Computed properties of NaBeN (Cmce)

This crystal was built from LiBeN (P21/c) by replacing Li by Na.

Method
Structure relaxed by r2SCAN in the program VASP. Also run on that structure: the hybrid HSE06 (Quantum ESPRESSO). Relaxed separately: PBEsol (VASP) and the machine-learned potential PET-OMat-S.

Computing times, on virtual CPUs of a shared Intel Xeon server
Method | k-points | One run
r2SCAN (VASP) | 7×6×6 | not given
PBEsol (VASP) | 7×6×6 | not given
HSE06 (Quantum ESPRESSO) | 4×3×3 | 9.6 min on 16 CPUs
PET-OMat-S | n/a | under 1 s on 1 CPU
One run is the wall time to compute the 12-atom cell from scratch, at fixed geometry with those k-points, plus any analysis of its bands, orbitals and charges, which differs between methods.

The cell's proportions changed by 25% as it relaxed.

Structure
The crystal is orthorhombic, Cmce (No. 64), with a = 8.092 Å, b = 5.638 Å, c = 5.656 Å. Its sites are Na 8d (0.324, 0, 0); Be 8f (0, 0.130, 0.131); N 8f (0, 0.334, 0.336).

Stability
At 0 K, PBEsol finds no imaginary vibration at the zone centre.

Properties
Property | r2SCAN | HSE06 | PBEsol | PET-OMat-S
Band gap (eV) | 1.77 | 2.44 | 1.14 | n/a
Formation energy (eV/atom) | −0.787 | n/a | −0.670 | −0.652
Volume per atom (Å³) | 10.75 | n/a | 10.88 | 11.17
Bulk modulus (GPa) | n/a | n/a | 78 | 71
Harmonic-mean electron mass (m_e) | 0.357 | n/a | 0.322 | n/a
Shear modulus (GPa) | n/a | n/a | 38 | 33
Debye temperature from elasticity (K) | n/a | n/a | 604 | 567
Highest TO phonon at Γ (cm⁻¹) | n/a | n/a | 999 | 971

In r2SCAN the gap is indirect; the valence edge is mainly N p; the conduction edge is mainly Na s and N s.